Relaxed structures: Y3Sc2GaN6

One point defect at a time was put into Y3Sc2GaN6: Ga-on-Sc antisite (site 1 of 2); Sc-on-Y antisite (site 3 of 3). The perfect cell has 36 atoms. Its lattice was held, and the atoms relaxed.

Y3Sc2GaN6 (Cm), relaxed in HSE06:
{"group": "Cm", "cell": {"a": 14.465, "b": 3.33, "c": 6.716, "beta": 103.68}, "sites": [["Ga", "2a", 0.1468, 0.5, 0.3758], ["N", "2a", 0.0076, 0.5, 0.7413], ["N", "2a", 0.0088, 0.5, 0.2646], ["N", "2a", 0.163, 0, 0.5524], ["N", "2a", 0.1669, 0, 0.0405], ["N", "2a", 0.3316, 0.5, 0.912], ["N", "2a", 0.3463, 0.5, 0.4223], ["Sc", "2a", 0.1652, 0.5, 0.8441], ["Sc", "2a", 0.4989, 0.5, 0.5078], ["Y", "2a", 0.0065, 0, 0.0073], ["Y", "2a", 0.327, 0, 0.17], ["Y", "2a", 0.3314, 0, 0.6618]]}

Y3Sc2GaN6 (Cm), relaxed in r2SCAN+rVV10:
{"group": "Cm", "cell": {"a": 14.461, "b": 3.33, "c": 6.713, "beta": 103.7}, "sites": [["Ga", "2a", 0.1473, 0.5, 0.3754], ["N", "2a", 0.0074, 0.5, 0.7413], ["N", "2a", 0.0088, 0.5, 0.2654], ["N", "2a", 0.1628, 0, 0.554], ["N", "2a", 0.167, 0, 0.0399], ["N", "2a", 0.3319, 0.5, 0.9121], ["N", "2a", 0.3462, 0.5, 0.4222], ["Sc", "2a", 0.165, 0.5, 0.8419], ["Sc", "2a", 0.4989, 0.5, 0.5079], ["Y", "2a", 0.0065, 0, 0.0079], ["Y", "2a", 0.327, 0, 0.1699], ["Y", "2a", 0.3313, 0, 0.662]]}

A neutral Ga-on-Sc antisite (site 1 of 2) in Y3Sc2GaN6 (Cm), 36-atom cell, relaxed in HSE06:
36
Lattice="-1.5553 3.33 6.533 -5.677 1.665 -6.4965 -7.2323 -4.995 0.0366" pbc="T T T"
Sc -8.314 0.011 -5.487
N -6.208 0.015 -4.806
Y -10.996 -1.67 -4.248
N -8.739 -1.684 -3.54
Ga -6.363 1.681 -3.499
N -4.486 1.666 -2.766
N -11.586 0.004 -2.699
Ga -8.713 -3.332 -2.389
Ga -8.708 -0.009 -2.408
N -6.957 -0.081 -1.62
N -6.956 3.402 -1.64
Y -11.737 -1.67 -1.062
Y -4.515 0.007 -1.105
N -2.373 0.015 -0.268
N -9.602 -1.678 -0.216
N -9.583 1.664 -0.2
Y -7.317 1.662 -0.054
Y -7.318 -1.677 0.022
Y -0.088 0.007 -0.043
N -4.925 -1.666 0.617
N -12.173 0.002 0.645
N -4.941 1.664 0.604
Sc -2.655 1.664 1.011
Sc -9.867 -0.007 1.07
N -7.767 -3.34 1.739
N -7.738 -0.004 1.74
Y -5.31 0.001 2.242
Y -5.338 3.335 2.237
N -10.302 -1.646 2.987
N -2.942 -0.002 2.96
Sc -7.974 -1.664 3.276
Sc -7.975 1.664 3.263
N -5.91 1.661 3.794
Ga -3.041 1.674 4.08
N -8.472 -0.002 4.855
Y -6.019 -0.001 5.454

A neutral Ga-on-Sc antisite (site 1 of 2) in Y3Sc2GaN6 (Cm), 36-atom cell, relaxed in PBEsol:
36
Lattice="-1.5426 3.3149 6.485 -5.6532 1.6575 -6.4541 -7.1958 -4.9724 0.0309" pbc="T T T"
Sc -8.27 0 -5.423
N -6.17 -0.003 -4.792
Y -10.945 -1.666 -4.231
N -8.688 -1.676 -3.553
Ga -6.369 1.669 -3.418
N -11.522 0.004 -2.689
N -4.451 1.659 -2.743
Ga -8.701 -3.312 -2.354
Ga -8.724 -0.022 -2.355
N -6.912 3.378 -1.655
N -6.911 -0.068 -1.64
Y -11.679 -1.662 -1.064
Y -4.485 0.007 -1.098
N -2.356 0.008 -0.271
N -9.547 -1.663 -0.244
N -9.537 1.653 -0.21
Y -7.274 1.656 -0.059
Y -7.266 -1.667 0.01
Y -0.079 0.004 -0.037
N -4.905 -1.658 0.604
N -12.119 0.001 0.626
N -4.914 1.657 0.591
Sc -2.629 1.663 1.021
Sc -9.81 -0.006 1.079
N -7.72 -3.312 1.703
N -7.689 -0.002 1.712
Y -5.266 0.002 2.217
Y -5.307 3.322 2.212
N -10.237 -1.635 2.927
N -2.925 -0.003 2.926
Sc -7.937 -1.654 3.241
Sc -7.936 1.658 3.229
N -5.869 1.654 3.763
Ga -3.074 1.678 4.083
N -8.412 -0.002 4.806
Y -5.99 -0.001 5.409

A neutral Ga-on-Sc antisite (site 1 of 2) in Y3Sc2GaN6 (Cm), 36-atom cell, relaxed in r2SCAN:
36
Lattice="-1.5652 3.3383 6.5569 -5.69 1.6692 -6.5148 -7.2551 -5.0075 0.0421" pbc="T T T"
Sc -8.338 0.01 -5.49
N -6.222 0.015 -4.817
Y -11.028 -1.674 -4.255
N -8.761 -1.687 -3.552
Ga -6.369 1.683 -3.524
N -4.507 1.671 -2.771
N -11.626 0.004 -2.698
Ga -8.722 -3.34 -2.414
Ga -8.714 -0.009 -2.429
N -6.979 -0.086 -1.618
N -6.977 3.415 -1.639
Y -11.773 -1.675 -1.053
Y -4.528 0.007 -1.102
N -9.643 -1.68 -0.185
N -2.391 0.014 -0.244
N -9.622 1.668 -0.171
Y -7.347 1.667 -0.052
Y -7.348 -1.682 0.025
Y -0.096 0.009 -0.05
N -4.951 -1.671 0.624
N -4.967 1.668 0.611
N -12.222 0.003 0.657
Sc -2.666 1.669 1.026
Sc -9.9 -0.007 1.09
N -7.792 -3.348 1.752
N -7.76 -0.003 1.755
Y -5.357 3.344 2.248
Y -5.328 0.001 2.254
N -10.333 -1.652 2.998
N -2.947 -0.002 2.966
Sc -7.992 -1.667 3.29
Sc -7.993 1.666 3.277
N -5.939 1.665 3.812
Ga -3.033 1.678 4.078
N -8.501 -0.002 4.874
Y -6.04 -0.001 5.482

A neutral Ga-on-Sc antisite (site 1 of 2) in Y3Sc2GaN6 (Cm), 36-atom cell, relaxed in r2SCAN+rVV10:
36
Lattice="-1.5556 3.3297 6.5301 -5.6749 1.6649 -6.4928 -7.2306 -4.9946 0.0373" pbc="T T T"
Sc -8.311 0.008 -5.466
N -6.202 0.011 -4.804
Y -10.994 -1.672 -4.245
N -8.731 -1.685 -3.551
Ga -6.373 1.678 -3.48
N -4.486 1.666 -2.762
N -11.577 0.004 -2.695
Ga -8.716 -3.33 -2.385
Ga -8.723 -0.014 -2.399
N -6.954 3.398 -1.651
N -6.955 -0.077 -1.632
Y -11.733 -1.671 -1.06
Y -4.51 0.008 -1.102
N -2.374 0.013 -0.263
N -9.6 -1.675 -0.216
N -9.584 1.663 -0.193
Y -7.315 1.663 -0.056
Y -7.313 -1.676 0.019
Y -0.087 0.006 -0.044
N -4.929 -1.666 0.616
N -12.175 0.002 0.644
N -4.943 1.664 0.603
Sc -2.652 1.666 1.024
Sc -9.864 -0.007 1.086
N -7.762 -3.337 1.737
N -7.731 -0.003 1.739
Y -5.301 0.001 2.241
Y -5.336 3.337 2.236
N -10.293 -1.644 2.973
N -2.936 -0.002 2.95
Sc -7.972 -1.664 3.272
Sc -7.973 1.665 3.259
N -5.903 1.661 3.795
Ga -3.056 1.678 4.083
N -8.467 -0.002 4.848
Y -6.018 -0.001 5.453

A neutral Sc-on-Y antisite (site 3 of 3) in Y3Sc2GaN6 (Cm), 36-atom cell, relaxed in HSE06:
36
Lattice="-1.5553 3.33 6.533 -5.677 1.665 -6.4965 -7.2323 -4.995 0.0366" pbc="T T T"
Sc -8.326 -0.021 -5.447
N -6.184 0.003 -4.801
Sc -11.02 -1.664 -4.291
N -8.812 -1.661 -3.595
Sc -6.404 1.675 -3.293
N -4.29 1.705 -2.763
N -11.538 -0.042 -2.732
Ga -8.804 -3.322 -2.442
Ga -8.796 -0.006 -2.429
N -6.971 -3.326 -1.703
N -6.957 -0.007 -1.7
N -6.926 3.333 -1.692
Y -11.672 -1.663 -1.078
Y -4.458 0.001 -1.087
N -9.591 -1.66 -0.183
N -2.362 -0.007 -0.229
N -9.584 1.668 -0.221
Y -7.322 -1.67 -0.002
Y -0.086 0.008 -0.04
Y -7.312 1.663 -0.014
N -4.941 -1.72 0.647
N -4.93 1.66 0.59
N -12.178 0.062 0.687
Sc -2.643 1.665 1.044
Sc -9.88 0.022 1.085
N -7.695 -3.333 1.739
N -7.742 0 1.732
Y -5.317 -0.019 2.237
Y -5.316 3.348 2.225
N -3.044 0.011 2.935
N -10.281 -1.681 2.969
Sc -7.963 -1.676 3.244
Sc -7.98 1.665 3.259
N -5.922 1.665 3.807
Ga -3.078 1.662 4.091
Y -6.027 -0.003 5.463

A neutral Sc-on-Y antisite (site 3 of 3) in Y3Sc2GaN6 (Cm), 36-atom cell, relaxed in PBEsol:
36
Lattice="-1.5426 3.3149 6.485 -5.6532 1.6575 -6.4541 -7.1958 -4.9724 0.0309" pbc="T T T"
Sc -8.287 -0.022 -5.392
N -6.153 0.003 -4.776
Sc -10.969 -1.656 -4.281
N -8.766 -1.653 -3.596
Sc -6.377 1.667 -3.272
N -11.479 -0.041 -2.722
N -4.267 1.696 -2.745
Ga -8.794 -3.306 -2.403
Ga -8.786 -0.005 -2.387
N -6.908 -0.006 -1.696
N -6.876 3.318 -1.688
Y -11.618 -1.655 -1.08
Y -4.442 0.001 -1.085
N -9.542 -1.652 -0.193
N -2.349 -0.007 -0.236
N -9.536 1.66 -0.235
Y -7.278 -1.661 -0.014
Y -0.078 0.006 -0.045
Y -7.267 1.656 -0.022
N -4.92 -1.715 0.636
N -4.909 1.652 0.581
N -12.121 0.063 0.671
Sc -9.827 0.023 1.093
Sc -2.622 1.657 1.057
N -7.649 -3.317 1.716
N -7.697 0.001 1.708
Y -5.283 -0.018 2.211
Y -5.282 3.332 2.201
N -10.218 -1.673 2.919
N -3.017 0.011 2.891
Sc -7.923 -1.668 3.216
Sc -7.945 1.658 3.229
N -5.891 1.657 3.773
Ga -3.088 1.654 4.09
N -8.464 0.003 4.785
Y -5.999 -0.005 5.413

A neutral Sc-on-Y antisite (site 3 of 3) in Y3Sc2GaN6 (Cm), 36-atom cell, relaxed in r2SCAN:
36
Lattice="-1.5652 3.3383 6.5569 -5.69 1.6692 -6.5148 -7.2551 -5.0075 0.0421" pbc="T T T"
Sc -8.349 -0.022 -5.45
N -6.198 0.002 -4.813
Sc -11.058 -1.668 -4.305
N -8.839 -1.665 -3.603
Sc -6.411 1.679 -3.304
N -4.316 1.708 -2.77
N -11.584 -0.041 -2.734
Ga -8.808 -3.33 -2.459
Ga -8.801 -0.006 -2.446
N -6.976 -0.007 -1.702
N -6.945 3.342 -1.695
Y -11.705 -1.668 -1.073
Y -4.47 0.001 -1.085
N -9.629 -1.664 -0.155
N -2.378 -0.007 -0.207
N -9.622 1.671 -0.193
Y -7.351 -1.674 0
Y -0.093 0.007 -0.045
Y -7.341 1.668 -0.011
N -4.953 1.664 0.596
N -4.966 -1.726 0.654
N -12.226 0.063 0.699
Sc -9.913 0.022 1.106
Sc -2.653 1.669 1.058
N -7.766 0.001 1.745
N -7.717 -3.341 1.75
Y -5.336 -0.02 2.249
Y -5.334 3.357 2.236
N -3.053 0.01 2.944
N -10.314 -1.684 2.982
Sc -7.98 -1.68 3.257
Sc -7.999 1.67 3.272
N -5.952 1.669 3.825
Ga -3.072 1.666 4.09
N -8.554 0.005 4.851
Y -6.05 -0.004 5.489

A neutral Sc-on-Y antisite (site 3 of 3) in Y3Sc2GaN6 (Cm), 36-atom cell, relaxed in r2SCAN+rVV10:
36
Lattice="-1.5556 3.3297 6.5301 -5.6749 1.6649 -6.4928 -7.2306 -4.9946 0.0373" pbc="T T T"
Sc -8.325 -0.022 -5.43
N -6.18 0.003 -4.798
Sc -11.019 -1.663 -4.292
N -8.806 -1.66 -3.602
Sc -6.401 1.674 -3.291
N -4.284 1.705 -2.76
N -11.531 -0.042 -2.73
Ga -8.811 -3.321 -2.436
Ga -8.803 -0.005 -2.422
N -6.953 -0.006 -1.703
N -6.92 3.333 -1.694
Y -11.669 -1.662 -1.075
Y -4.457 0.001 -1.086
N -9.59 -1.66 -0.176
N -2.364 -0.007 -0.224
N -9.584 1.667 -0.216
Y -7.32 -1.669 -0.006
Y -0.086 0.007 -0.044
Y -7.31 1.663 -0.016
N -4.944 -1.721 0.646
N -4.932 1.66 0.589
N -12.179 0.062 0.686
Sc -9.879 0.023 1.1
Sc -2.641 1.665 1.058
N -7.687 -3.332 1.739
N -7.737 0.001 1.732
Y -5.314 -0.018 2.235
Y -5.313 3.346 2.224
N -3.037 0.011 2.925
N -10.273 -1.681 2.959
Sc -7.961 -1.675 3.242
Sc -7.982 1.665 3.257
N -5.922 1.665 3.805
Ga -3.082 1.662 4.093
N -8.523 0.004 4.823
Y -6.027 -0.004 5.459
